Relaxed structures: InGaAsSb

In InGaAsSb, every Sb atom was replaced by P or Bi. Each began in the structure of InGaAsSb, and the atoms and the lattice relaxed within its symmetry.

InGaAsBi (Pmm2), held on the lattice of InGaAsSb, relaxed in PBEsol (VASP):
{"group": "Pmm2", "cell": {"a": 4.289, "b": 4.33, "c": 6.117}, "sites": [["As", "1c", 0.5, 0, 0.7671], ["Bi", "1b", 0, 0.5, 0.2301], ["Ga", "1a", 0, 0, 0.9767], ["In", "1d", 0.5, 0.5, 0.5261]]}
